Relaxed structures: NiCu2Al

One point defect at a time was put into NiCu2Al: Al-on-Ni antisite; Cu vacancy (site 1 of 2). The perfect cell has 32 atoms. Its lattice was held, and the atoms relaxed.

A neutral Al-on-Ni antisite in NiCu2Al (I-4m2), 32-atom cell, relaxed in r2SCAN:
{"group": "I-4m2", "cell": {"a": 7.294, "c": 13.999}, "sites": [["Al", "2b", 0, 0, 0.5], ["Al", "8i", 0, 0.2521, 0.1242], ["Al", "8i", 0, 0.2612, 0.6315], ["Cu", "2c", 0, 0.5, 0.25], ["Cu", "2d", 0, 0.5, 0.75], ["Cu", "4e", 0, 0, 0.2487], ["Cu", "8g", 0.2485, 0.2485, 0.5], ["Cu", "8i", 0, 0.2458, 0.3739], ["Cu", "8i", 0, 0.2467, 0.8756], ["Ni", "2a", 0, 0, 0], ["Ni", "4f", 0, 0.5, 0.5], ["Ni", "8h", 0.248, 0.252, 0.25]]}

A neutral Al-on-Ni antisite in NiCu2Al (I-4m2), 32-atom cell, relaxed in PBEsol:
{"group": "I-4m2", "cell": {"a": 7.249, "c": 14.076}, "sites": [["Al", "2b", 0, 0, 0.5], ["Al", "8i", 0, 0.2523, 0.1243], ["Al", "8i", 0, 0.2614, 0.6315], ["Cu", "2c", 0, 0.5, 0.25], ["Cu", "2d", 0, 0.5, 0.75], ["Cu", "4e", 0, 0, 0.2488], ["Cu", "8g", 0.2487, 0.2487, 0.5], ["Cu", "8i", 0, 0.2456, 0.3739], ["Cu", "8i", 0, 0.2464, 0.8756], ["Ni", "2a", 0, 0, 0], ["Ni", "4f", 0, 0.5, 0.5001], ["Ni", "8h", 0.2479, 0.2521, 0.25]]}

A neutral Al-on-Ni antisite in NiCu2Al (I-4m2), 32-atom cell, relaxed in r2SCAN+rVV10:
{"group": "I-4m2", "cell": {"a": 7.266, "c": 13.975}, "sites": [["Al", "2b", 0, 0, 0.5], ["Al", "8i", 0, 0.2521, 0.1243], ["Al", "8i", 0, 0.2612, 0.6314], ["Cu", "2c", 0, 0.5, 0.25], ["Cu", "2d", 0, 0.5, 0.75], ["Cu", "4e", 0, 0, 0.2487], ["Cu", "8g", 0.2486, 0.2486, 0.5], ["Cu", "8i", 0, 0.2459, 0.3739], ["Cu", "8i", 0, 0.2467, 0.8756], ["Ni", "2a", 0, 0, 0], ["Ni", "4f", 0, 0.5, 0.5], ["Ni", "8h", 0.248, 0.252, 0.25]]}

A neutral Cu vacancy (site 1 of 2) in NiCu2Al (I-4m2), 32-atom cell, relaxed in r2SCAN:
{"group": "I-4m2", "cell": {"a": 7.294, "c": 13.999}, "sites": [["Al", "8i", 0, 0.2406, 0.8807], ["Al", "8i", 0, 0.249, 0.3743], ["Cu", "2b", 0, 0, 0.5], ["Cu", "4f", 0, 0.5, 0.5002], ["Cu", "8h", 0.2488, 0.2512, 0.75], ["Cu", "8i", 0, 0.2499, 0.1224], ["Cu", "8i", 0, 0.2515, 0.6257], ["Ni", "2c", 0, 0.5, 0.25], ["Ni", "2d", 0, 0.5, 0.75], ["Ni", "4e", 0, 0, 0.2476], ["Ni", "8g", 0.2461, 0.2461, 0.5]]}

A neutral Cu vacancy (site 1 of 2) in NiCu2Al (I-4m2), 32-atom cell, relaxed in PBEsol:
{"group": "I-4m2", "cell": {"a": 7.249, "c": 14.076}, "sites": [["Al", "8i", 0, 0.24, 0.8811], ["Al", "8i", 0, 0.2487, 0.3742], ["Cu", "2b", 0, 0, 0.5], ["Cu", "4f", 0, 0.5, 0.5002], ["Cu", "8h", 0.2486, 0.2514, 0.75], ["Cu", "8i", 0, 0.2507, 0.1226], ["Cu", "8i", 0, 0.2519, 0.6257], ["Ni", "2c", 0, 0.5, 0.25], ["Ni", "2d", 0, 0.5, 0.75], ["Ni", "4e", 0, 0, 0.2475], ["Ni", "8g", 0.2462, 0.2462, 0.5]]}

A neutral Cu vacancy (site 1 of 2) in NiCu2Al (I-4m2), 32-atom cell, relaxed in r2SCAN+rVV10:
{"group": "I-4m2", "cell": {"a": 7.266, "c": 13.975}, "sites": [["Al", "8i", 0, 0.2403, 0.8808], ["Al", "8i", 0, 0.2489, 0.3743], ["Cu", "2b", 0, 0, 0.5], ["Cu", "4f", 0, 0.5, 0.5002], ["Cu", "8h", 0.2488, 0.2512, 0.75], ["Cu", "8i", 0, 0.2501, 0.1225], ["Cu", "8i", 0, 0.2517, 0.6257], ["Ni", "2c", 0, 0.5, 0.25], ["Ni", "2d", 0, 0.5, 0.75], ["Ni", "4e", 0, 0, 0.2477], ["Ni", "8g", 0.2463, 0.2463, 0.5]]}
